Computed properties of HfWO5 (Pmm2)

The starting structure is that of Ta2O5 (Pmmn), with Ta replaced by equal parts of Hf and W in one ordered arrangement.

Method
Structure relaxed by PBEsol in the program VASP.

Computing times, on virtual CPUs of a shared server
Method | k-points | One run
PBEsol (VASP) | 7×2×7 | 3 min on 4 CPUs
r2SCAN (VASP) | 7×2×7 | 8.5 min on 4 CPUs
B3LYP (VASP) | 4×1×4 | 9 min on 6 CPUs
One run is the wall time to compute the 14-atom cell from scratch, at fixed geometry with those k-points, plus any analysis of its bands, orbitals and charges, which differs between methods.

Structure
{"space_group": "Pmm2 (No. 25)", "abc_angstrom": [3.846, 13.198, 3.868], "angles": [90, 90, 90], "sites": [["O", "2h", 0.5, 0.2122, 0.0083], ["O", "2g", 0, 0.3502, 0.9988], ["O", "2g", 0, 0.1749, 0.5135], ["O", "2h", 0.5, 0.3605, 0.4967], ["O", "1d", 0.5, 0.5, 0.0056], ["O", "1a", 0, 0, 0.0148], ["Hf", "2g", 0, 0.1461, 0.0147], ["W", "2h", 0.5, 0.3564, 0.9578]]}

Hf has 5 O at 1.93 to 2.11 Å; W has 6 O at 1.78 to 2.09 Å.

Properties
Method | Formation energy (eV/atom)
PBEsol | −2.657

Stability
At 0 K, local-orbital PBE in the program CP2K finds it unstable, with imaginary vibration at the zone centre (down to 185i cm⁻¹).